NiMoCuAl5 (P4/mmm)

This crystal was built from WMoCuAl5 (P4/mmm; itself made from W2CuAl5 by substitution) by replacing W by Ni.

We optimised the atoms and lattice with plane-wave PBE in VASP, keeping the symmetry. For comparison we relaxed it with the machine-learned potential MACE-MPA-0.

Computing times, on virtual CPUs of a shared server
Method | k-points | One run
PBE (VASP) | 10×10×5 | 3.2 min on 1 CPU
MACE-MPA-0 | n/a | under 1 s on 1 CPU
One run is the wall time to compute the 8-atom cell from scratch, at fixed geometry with those k-points, plus any analysis of its bands, orbitals and charges, which differs between methods.

The density of states is a broadened average over interpolated bands, and can be 20% or more from the value at the Fermi level itself. The properties listed below are for a state with no moment on Ni.

The crystal is tetragonal (P4/mmm). Its primitive cell in POSCAR format:
NiMoCuAl5
1.0
3.8312 0 0
0 3.8312 0
0 0 7.6274
Al Cu Mo Ni
5 1 1 1
Direct
0 0.5 0.2768
0.5 0 0.7232
0.5 0 0.2768
0 0.5 0.7232
0.5 0.5 0
0 0 0.5
0 0 0
0.5 0.5 0.5

Formation energy (eV/atom): PBE gives −0.319, MACE-MPA-0 gives −0.330
Volume per atom (Å³): PBE gives 13.99, MACE-MPA-0 gives 13.92
Bulk modulus (GPa): MACE-MPA-0 gives 136
Density of states at E_F (states/eV per atom): PBE gives 0.51

It has no band gap in PBE. The force field EAM disagrees on the volume per atom, giving 15.70 Å³.

At 0 K, MACE-MPA-0 finds a vibration that is very soft or unstable.